Computed properties of Nb2Zr2Se7Te (Pm)

Nb2Zr2Se7Te was modelled from Hf2Zr2Se7Te (Pm; itself made from HfSe2 by substitution) by replacing Hf by Nb.

Method
r2SCAN+D3(BJ): meta-GGA DFT (VASP), gave the structure
rev-vdW-DF2: plane-wave DFT (VASP), relaxed for itself
vdW-DF2: plane-wave DFT (VASP), at the r2SCAN+D3(BJ) geometry

Computing times, on virtual CPUs of a shared Intel Xeon server
Method | k-points | One run
r2SCAN+D3(BJ) (VASP) | 5×9×3 | not given
r2SCAN+D3(BJ) (GPAW) | 5×9×3 | 3.8 min on 8 CPUs
rev-vdW-DF2 (VASP) | 5×9×3 | not given
vdW-DF2 (VASP) | 5×9×3 | not given
HSE06+D3(BJ) (VASP) | 3×5×2 | not given
PBEsol+DMFT (w2dynamics) | 10×6×4 | not given
One run is the wall time to compute the 12-atom cell from scratch, at fixed geometry with those k-points, plus any analysis of its bands, orbitals and charges, which differs between methods. DMFT's k-points and times are for primitive cells, which can have fewer atoms, and one run covers its bands and all the iterations of its loop.

vdW-DF2 is the second nonlocal van der Waals functional, made for molecules. The density of states is a broadened average over interpolated bands, and can be 20% or more from the value at the Fermi level itself.

Properties
Property | Method and value
Formation energy (eV/atom) | r2SCAN+D3(BJ) gives −1.168, rev-vdW-DF2 gives −1.024
Volume per atom (Å³) | r2SCAN+D3(BJ) gives 24.14, rev-vdW-DF2 gives 23.71
Density of states within 0.4 eV of E_F (states/eV per atom) | r2SCAN+D3(BJ) gives 0.46, rev-vdW-DF2 gives 0.49, vdW-DF2 gives 0.51

It has no band gap in r2SCAN+D3(BJ). Dynamical mean-field theory (PBEsol+DMFT in w2dynamics; U = 3 eV and J = 0.48 eV on Nb d; a static U of 3 eV on Se p and 2 eV on Te p) describes the paramagnet at 600 K. Such results depend on U and J, and some true Mott insulators stay metals. The paramagnet is a Fermi liquid. It has a mass enhancement of 1.1 and no large unscreened d moment.

Structure
data_Nb2Zr2Se7Te
_symmetry_space_group_name_H-M 'Pm'
_symmetry_Int_Tables_number 6
_cell_length_a 6.335
_cell_length_b 3.637
_cell_length_c 12.573
_cell_angle_alpha 90
_cell_angle_beta 90.06
_cell_angle_gamma 90
loop_
_atom_site_label
_atom_site_fract_x
_atom_site_fract_y
_atom_site_fract_z
Se1 0.1618 0.5 0.1238
Se2 0.8413 0.5 0.8699
Se3 0.157 0.5 0.6344
Se4 0.328 0 0.3781
Se5 0.6747 0 0.1245
Se6 0.324 0 0.8674
Se7 0.677 0 0.6343
Zr1 0.5004 0.5 0.9954
Zr2 0.4938 0.5 0.509
Te1 0.8381 0.5 0.3586
Nb1 0.0004 0 0.9973
Nb2 0.0034 0 0.5073